Crystal record: CsMgInBr2Cl4 (C2)

This crystal was built from CsZnInCl6 (P312) by replacing 33.3% of the Cl by Br in an ordered pattern, then replacing Zn by Mg.

Method
r2SCAN: meta-GGA DFT (our DFT code), gave the structure
HSE06: hybrid DFT (VASP), at the r2SCAN geometry
PBEsol: plane-wave DFT (our DFT code), relaxed for itself

Computing times, on virtual CPUs of a shared AMD EPYC server
Method | k-points | One run
r2SCAN (our DFT code) | 5×5×3 | 72 s on 1 CPU
PBEsol (our DFT code) | 5×5×3 | 67 s on 1 CPU
r2SCAN+D4+SOC (our DFT code) | 5×5×3 | 4.2 min on 4 CPUs
TM (VASP) | 5×5×3 | not given
HSE06 (VASP) | 3×3×2 | not given
DD-r2SCANH (VASP) | 3×3×2 | not given
HSE06+BSE (VASP) | 4×4×3 | not given
One run is the wall time to compute the 9-atom cell from scratch, at fixed geometry with those k-points, plus any analysis of its bands, orbitals and charges, which differs between methods. One run of DD-r2SCANH (VASP) leaves out the run for its permittivity. The time of a method with +BSE in its name includes its semilocal bands and screening, but not the run whose gap it borrows.

The formation energy's elemental references include the Br2 molecule.

Structure
The crystal is monoclinic (C2). Its primitive cell in fractional coordinates:
a, b, c = 6.785, 6.602, 7.999 Å; α, β, γ = 87.78°, 94.32°, 120.92°
Cl 0.9806 0.3582 0.3296
Cl 0.3501 0.9846 0.3218
Cl 0.6345 0.9846 0.6782
Cl 0.3776 0.3582 0.6704
Br 0.6152 0.6281 0.2941
Br 0.0129 0.6281 0.7059
Mg 0.3279 0.6558 0.5
In 0.6627 0.3255 0.5
Cs 0.0384 0.0769 0

Cs has 2 Br at 3.78 and 4 Cl at 3.44 Å; Mg has 2 Br at 2.72 and 4 Cl at 2.49 to 2.50 Å; In has 2 Br at 2.67 and 4 Cl at 2.55 Å.

Properties
Property | r2SCAN | HSE06 | PBEsol
Band gap (eV) | 3.96 | 4.70 | 3.38
Formation energy (eV/atom) | −1.801 | n/a | −1.591
Volume per atom (Å³) | 34.05 | n/a | 33.19
Mean static permittivity | 5.9 | n/a | 6.4
Bulk modulus (GPa) | n/a | n/a | 16
Harmonic-mean electron mass (m_e) | 0.819 | n/a | 0.705

In r2SCAN the gap is indirect; the valence edge is mainly Br p and Cl p. The hybrid DD-r2SCANH in the program VASP disagrees on the band gap, giving 6.70 eV. Excitons were added by the Bethe-Salpeter equation (HSE06+BSE, in VASP), on PBEsol bands moved rigidly to the gap of HSE06. In tests, such excitons' binding energies lay up to 35% above those of published calculations. The ions are held still. In a polar crystal their screening weakens the real binding, at times severalfold if it is well under 1 eV. The equation's k-mesh and limited bands can put its refractive index 5% off, or 10% near the absorption edge. HSE06's gap is often 1 to 3 eV too narrow in a wide-gap crystal, and about 1 eV in a thin film, which puts the excitons too low by as much, and an index up to 15% too high. In HSE06+BSE, the lowest direct exciton's binding energy is 1.57 eV, the lowest bright exciton's energy is 3.36 eV and the mean refractive index at 589 nm is 1.86. The binding energy counts from the smallest direct gap, and that exciton is dark or weak.

Stability
At 0 K, r2SCAN finds no imaginary vibration at the zone centre.